Relaxed structures: Sr3Sn2O7

In Sr3Sn2O7, one Sr atom in 6 (8-fold site) was replaced by Ca or Ag. All runs used one cell of 24 atoms, in which the atoms and the lattice relaxed.

Ca substituting for Sr (8-fold site) in Sr3Sn2O7 (Cmcm), 1 in 6, relaxed in r2SCAN:
24
Lattice="0 0 -5.7119 0.0036 -5.7906 0 -10.1684 -2.889 0" pbc="T T T"
O -7.821 -5.835 -5.67
O -1.721 -5.783 -5.707
Sr -10.145 -7.26 -4.284
Ca -6.36 -7.342 -4.284
O -4.081 -6.925 -4.284
Sn -8.145 -4.351 -4.284
Sr -3.824 -4.397 -4.284
O -6.162 -3.875 -4.284
O 0.002 -1.853 -4.284
Sn -2.032 -1.449 -4.284
O -7.821 -5.835 -2.898
O -1.721 -5.783 -2.861
O -2.261 -2.882 -2.854
O -8.478 -2.911 -2.845
Sn -8.134 -7.236 -1.428
O -10.152 -6.819 -1.428
O -4.013 -4.654 -1.428
Sr -6.366 -4.265 -1.428
Sn -2.006 -4.324 -1.428
O -6.146 -1.8 -1.428
Sr -3.823 -1.372 -1.428
Sr -0.027 -1.41 -1.428
O -8.478 -2.911 -0.011
O -2.261 -2.882 -0.002

Ca substituting for Sr (8-fold site) in Sr3Sn2O7 (Cmcm), 1 in 6, relaxed in PBEsol:
24
Lattice="0 0 -5.7062 0.004 -5.7991 0 -10.111 -2.8926 0" pbc="T T T"
O -7.719 -5.849 -5.66
O -1.68 -5.789 -5.7
Sr -10.086 -7.287 -4.28
Ca -6.308 -7.346 -4.28
O -4.068 -6.895 -4.28
Sn -8.092 -4.359 -4.28
Sr -3.808 -4.409 -4.28
O -6.115 -3.846 -4.28
O 0.001 -1.908 -4.28
Sn -2.027 -1.451 -4.28
O -7.719 -5.849 -2.899
O -1.68 -5.789 -2.859
O -2.303 -2.884 -2.851
O -8.467 -2.92 -2.838
Sn -8.081 -7.246 -1.427
O -10.093 -6.778 -1.427
O -4.004 -4.696 -1.427
Sr -6.327 -4.266 -1.427
Sn -2.001 -4.327 -1.427
O -6.097 -1.839 -1.427
Sr -3.807 -1.365 -1.427
Sr -0.032 -1.397 -1.427
O -8.467 -2.92 -0.015
O -2.303 -2.884 -0.003

Ca substituting for Sr (8-fold site) in Sr3Sn2O7 (Cmcm), 1 in 6, relaxed in r2SCAN+rVV10:
24
Lattice="0 0 -5.6904 0.0031 -5.7749 0 -10.1408 -2.882 0" pbc="T T T"
O -1.716 -5.767 -5.686
O -7.802 -5.821 -5.648
Ca -6.344 -7.32 -4.268
Sr -10.119 -7.238 -4.268
O -4.074 -6.908 -4.268
Sr -3.814 -4.384 -4.268
Sn -8.123 -4.339 -4.268
O -6.141 -3.867 -4.268
O 0.002 -1.848 -4.268
Sn -2.027 -1.444 -4.268
O -7.802 -5.821 -2.887
O -1.716 -5.767 -2.85
O -8.457 -2.904 -2.834
O -2.253 -2.875 -2.844
Sn -8.113 -7.218 -1.423
O -10.125 -6.801 -1.423
O -4.006 -4.64 -1.423
Sr -6.349 -4.256 -1.423
Sn -2.001 -4.314 -1.423
O -6.125 -1.794 -1.423
Sr -3.812 -1.37 -1.423
Sr -0.027 -1.409 -1.423
O -8.457 -2.904 -0.011
O -2.253 -2.875 -0.002

Ag substituting for Sr (8-fold site) in Sr3Sn2O7 (Cmcm), 1 in 6, spin-polarized, relaxed in r2SCAN:
24
Lattice="0 0 -5.7066 0.0124 -5.7795 0 -10.202 -2.868 0" pbc="T T T"
O -7.874 -5.752 -5.694
O -1.725 -5.768 -5.695
Ag -6.265 -7.43 -4.28
Sr -10.124 -7.237 -4.28
O -4.057 -6.874 -4.28
Sr -3.81 -4.392 -4.28
Sn -8.198 -4.319 -4.28
O -6.173 -3.819 -4.28
O -0.007 -1.859 -4.28
Sn -2.017 -1.453 -4.28
O -7.874 -5.752 -2.866
O -1.725 -5.768 -2.865
O -8.535 -2.904 -2.829
O -2.282 -2.874 -2.85
Sn -8.141 -7.202 -1.427
O -10.179 -6.8 -1.427
O -4.02 -4.639 -1.427
Sr -6.387 -4.252 -1.427
Sn -2.004 -4.316 -1.427
O -6.18 -1.797 -1.427
Sr -3.864 -1.367 -1.427
Sr -0.018 -1.416 -1.427
O -8.535 -2.904 -0.024
O -2.282 -2.874 -0.004

Ag substituting for Sr (8-fold site) in Sr3Sn2O7 (Cmcm), 1 in 6, spin-polarized, relaxed in PBEsol:
24
Lattice="0 0 -5.6947 0.0106 -5.789 0 -10.1436 -2.8759 0" pbc="T T T"
O -7.774 -5.781 -5.677
O -1.686 -5.775 -5.682
Ag -6.201 -7.415 -4.271
Sr -10.058 -7.27 -4.271
O -4.044 -6.834 -4.271
Sr -3.81 -4.396 -4.271
Sn -8.132 -4.332 -4.271
O -6.13 -3.797 -4.271
O -0.003 -1.915 -4.271
Sn -2.006 -1.456 -4.271
O -7.774 -5.781 -2.865
O -1.686 -5.775 -2.86
O -8.527 -2.926 -2.813
O -2.329 -2.873 -2.842
Sn -8.093 -7.223 -1.424
O -10.125 -6.767 -1.424
O -4.012 -4.68 -1.424
Sr -6.349 -4.262 -1.424
Sn -2.003 -4.319 -1.424
O -6.129 -1.836 -1.424
Sr -3.843 -1.355 -1.424
Sr -0.027 -1.409 -1.424
O -8.527 -2.926 -0.034
O -2.329 -2.873 -0.006

Ag substituting for Sr (8-fold site) in Sr3Sn2O7 (Cmcm), 1 in 6, spin-polarized, relaxed in r2SCAN+rVV10:
24
Lattice="0 0 -5.6847 0.0114 -5.7628 0 -10.1679 -2.8615 0" pbc="T T T"
O -1.717 -5.751 -5.673
O -7.842 -5.743 -5.669
Ag -6.256 -7.401 -4.264
Sr -10.094 -7.216 -4.264
O -4.051 -6.854 -4.264
Sr -3.801 -4.377 -4.264
Sn -8.169 -4.308 -4.264
O -6.149 -3.801 -4.264
O -0.007 -1.855 -4.264
Sn -2.012 -1.448 -4.264
O -1.717 -5.751 -2.854
O -7.842 -5.743 -2.859
O -8.51 -2.9 -2.817
O -2.272 -2.866 -2.839
Sn -8.113 -7.185 -1.421
O -10.144 -6.78 -1.421
O -4.011 -4.624 -1.421
Sn -1.998 -4.304 -1.421
Sr -6.366 -4.242 -1.421
O -6.154 -1.795 -1.421
Sr -3.85 -1.365 -1.421
Sr -0.021 -1.415 -1.421
O -8.51 -2.9 -0.025
O -2.272 -2.866 -0.004
